Relaxed structures: InVO4

Shear strain was applied to InVO4 between [100] and [001]. The strain is the decrease of the right angle between them, in hundredths of a radian. Only the atoms relaxed in the strained cells.

InVO4 (I41/a), relaxed in HSE06 (VASP):
{"group": "I4_1/a", "origin": 2, "cell": {"a": 4.881, "c": 11.047}, "sites": [["In", "4b", 0, 0.25, 0.625], ["O", "16f", 0.1613, 0.4933, 0.796], ["V", "4a", 0, 0.25, 0.125]]}

InVO4 (I41/a), +1.5% shear strain between [100] and [001], relaxed in HSE06 (VASP):
{"group": "P-1", "cell": {"a": 4.881, "b": 4.881, "c": 6.484, "alpha": 111.32, "beta": 112.11, "gamma": 90.0}, "sites": [["In", "2i", 0.3729, 0.1254, 0.2501], ["O", "2i", 0.0437, 0.1973, 0.909], ["O", "2i", 0.2095, 0.543, 0.4079], ["O", "2i", 0.3039, 0.1345, 0.5922], ["O", "2i", 0.3653, 0.7094, 0.9067], ["V", "2i", 0.1273, 0.3755, 0.7501]]}

InVO4 (I41/a), +1.5% shear strain between [100] and [001], relaxed in PBEsol (VASP):
{"group": "P-1", "cell": {"a": 4.905, "b": 4.905, "c": 6.428, "alpha": 111.64, "beta": 112.43, "gamma": 90.0}, "sites": [["In", "2i", 0.3735, 0.1253, 0.25], ["O", "2i", 0.0465, 0.1994, 0.9137], ["O", "2i", 0.2129, 0.5461, 0.4135], ["O", "2i", 0.3019, 0.1326, 0.5872], ["O", "2i", 0.3671, 0.7132, 0.9124], ["V", "2i", 0.1273, 0.3758, 0.7499]]}

InVO4 (I41/a), +1.5% shear strain between [100] and [001], relaxed in r2SCAN (VASP):
{"group": "P-1", "cell": {"a": 4.91, "b": 4.91, "c": 6.452, "alpha": 111.58, "beta": 112.36, "gamma": 90.0}, "sites": [["In", "2i", 0.3734, 0.1253, 0.2501], ["O", "2i", 0.0453, 0.1987, 0.9124], ["O", "2i", 0.2121, 0.5449, 0.4119], ["O", "2i", 0.3025, 0.1329, 0.5887], ["O", "2i", 0.367, 0.7123, 0.9109], ["V", "2i", 0.1273, 0.3758, 0.75]]}

InVO4 (I41/a), +3% shear strain between [100] and [001], relaxed in HSE06 (VASP):
{"group": "P-1", "cell": {"a": 4.881, "b": 4.881, "c": 6.453, "alpha": 110.64, "beta": 112.22, "gamma": 90.0}, "sites": [["In", "2i", 0.3707, 0.1259, 0.2503], ["O", "2i", 0.0448, 0.1974, 0.91], ["O", "2i", 0.2084, 0.5431, 0.4081], ["O", "2i", 0.305, 0.1339, 0.5922], ["O", "2i", 0.3652, 0.7081, 0.9054], ["V", "2i", 0.1295, 0.3759, 0.7498]]}

InVO4 (I41/a), +3% shear strain between [100] and [001], relaxed in PBEsol (VASP):
{"group": "P-1", "cell": {"a": 4.905, "b": 4.905, "c": 6.397, "alpha": 110.97, "beta": 112.54, "gamma": 90.0}, "sites": [["In", "2i", 0.3719, 0.1256, 0.2501], ["O", "2i", 0.047, 0.1996, 0.9142], ["O", "2i", 0.2121, 0.5461, 0.4139], ["O", "2i", 0.303, 0.1323, 0.5875], ["O", "2i", 0.367, 0.7124, 0.9116], ["V", "2i", 0.1295, 0.3766, 0.7496]]}

InVO4 (I41/a), +3% shear strain between [100] and [001], relaxed in r2SCAN (VASP):
{"group": "P-1", "cell": {"a": 4.91, "b": 4.911, "c": 6.421, "alpha": 110.9, "beta": 112.48, "gamma": 90.0}, "sites": [["In", "2i", 0.3718, 0.1257, 0.2501], ["O", "2i", 0.046, 0.1989, 0.9131], ["O", "2i", 0.2112, 0.545, 0.4123], ["O", "2i", 0.3035, 0.1325, 0.5888], ["O", "2i", 0.3669, 0.7114, 0.91], ["V", "2i", 0.1295, 0.3764, 0.7498]]}

InVO4 (I41/a), +4.5% shear strain between [100] and [001], relaxed in HSE06 (VASP):
{"group": "P-1", "cell": {"a": 4.881, "b": 4.882, "c": 6.422, "alpha": 109.96, "beta": 112.33, "gamma": 90.0}, "sites": [["In", "2i", 0.3687, 0.1266, 0.2505], ["O", "2i", 0.0458, 0.1976, 0.9109], ["O", "2i", 0.2075, 0.5431, 0.4084], ["O", "2i", 0.306, 0.1331, 0.5922], ["O", "2i", 0.365, 0.7067, 0.9041], ["V", "2i", 0.1316, 0.3763, 0.7494]]}

InVO4 (I41/a), +4.5% shear strain between [100] and [001], relaxed in PBEsol (VASP):
{"group": "P-1", "cell": {"a": 4.905, "b": 4.906, "c": 6.366, "alpha": 110.29, "beta": 112.66, "gamma": 90.0}, "sites": [["In", "2i", 0.3704, 0.126, 0.2501], ["O", "2i", 0.0475, 0.1999, 0.9146], ["O", "2i", 0.2113, 0.546, 0.4146], ["O", "2i", 0.3041, 0.1318, 0.5877], ["O", "2i", 0.3668, 0.7116, 0.9108], ["V", "2i", 0.1316, 0.3773, 0.7492]]}

InVO4 (I41/a), +4.5% shear strain between [100] and [001], relaxed in r2SCAN (VASP):
{"group": "P-1", "cell": {"a": 4.91, "b": 4.911, "c": 6.391, "alpha": 110.23, "beta": 112.59, "gamma": 90.0}, "sites": [["In", "2i", 0.3701, 0.1261, 0.2502], ["O", "2i", 0.0466, 0.1991, 0.9135], ["O", "2i", 0.2105, 0.5449, 0.4129], ["O", "2i", 0.3046, 0.1318, 0.589], ["O", "2i", 0.3667, 0.7104, 0.909], ["V", "2i", 0.1315, 0.377, 0.7492]]}
